Relaxed structures: Zn2SSe

Biaxial strain was applied to Zn2SSe in the (001) plane. Positive strain is tensile. The atoms and the rest of the lattice relaxed, so that the only stress is the imposed one.

Zn2SSe (P-4m2), -1% biaxial strain in the (001) plane, relaxed in PBE (VASP):
{"group": "P-4m2", "cell": {"a": 3.915, "c": 5.652}, "sites": [["S", "1b", 0.5, 0.5, 0], ["Se", "1d", 0, 0, 0.5], ["Zn", "2g", 0, 0.5, 0.237]]}

Zn2SSe (P-4m2), +2% biaxial strain in the (001) plane, other dimensions held, relaxed in PBE (VASP):
{"group": "P-4m2", "cell": {"a": 4.033, "c": 5.588}, "sites": [["S", "1b", 0.5, 0.5, 0], ["Se", "1d", 0, 0, 0.5], ["Zn", "2g", 0, 0.5, 0.2369]]}
